Magnetic moments of Er2Ni4GaSi3 (P4mm)

The starting structure is that of Eu2Cu4GeSi3 (P4mm), with Eu replaced by Er, Cu replaced by Ni, and Ge replaced by Ga.

Method
VASP relaxed the atoms and the lattice in PBE, with PBE PAW potentials (Si, Ni_pv, Ga_d, Er_3), a 520 eV cutoff, Gaussian smearing of 0.1 eV and 7×7×3 k-points along the computed cell's own vectors. The spins are collinear and spin–orbit coupling is left out, so no moment has an orbital part. An atom's moment is the part within a sphere round it, so the atoms' moments needn't add up to the cell's.

Computing times, on virtual CPUs of a shared server
Method | k-points | Work | Runs | Total CPU time
PBE (VASP) | 7×7×3 | 1 cell of 10 atoms, relaxed | 6 | 3 h
A total includes any relaxation, mostly from another method's geometry, and further runs for band edges, spin states, other properties or references, whose cells and meshes can differ.

The 4f electrons of Er are frozen in the core, as in Er³⁺, so no computed moment includes theirs. By Hund's rules the free ion has 9 μB, from spin and orbit together, and a crystal's field can lower that. The PBE formation energy is against the pure elements, each relaxed by the same method, and has no fitted corrections. In a test on known compounds, such values lay typically 0.05 eV per atom from measured enthalpies, and over 0.18 in one case of ten. It doesn't show whether the crystal is stable against other compounds.

Structure
The crystal is tetragonal (P4mm). Its 10-atom cell in POSCAR format:
Er2Ni4GaSi3
1.0
3.9635 0 0
0 3.9635 0
0 0 9.6237
Si Ni Ga Er
3 4 1 2
Direct
0 0 0.6256
0 0 0.3766
0.5 0.5 0.8662
0 0.5 0.2594
0.5 0 0.7476
0.5 0 0.2594
0 0.5 0.7476
0.5 0.5 0.1225
0 0 0.9925
0.5 0.5 0.5028

Spin moments in μB, without the 4f electrons of Er, in the same order of atoms:
PBE: 0.00 0.00 0.00 0.00 0.00 0.00 0.00 0.00 0.00 0.00

Results
Net spin moment of the 10-atom cell, without the 4f electrons of Er: PBE gives 0.00 μB
Formation energy: PBE gives −0.768 eV/atom
Volume: PBE gives 15.12 Å³ per atom

In PBE the state given has no atom with a moment of 0.1 μB or more, and no gap or one of under 0.1 eV. Its spins started with sizes of 1.5 μB on Ni. The crystal was first relaxed from a start with parallel spins, and two other patterns of signs were then tried at that geometry. Both ended with much the same moments as the first. An order that wasn't tried may lie lower. The relaxation kept the symmetry of the atoms and their starting spins. Any distortions of under 0.02 Å were then averaged out.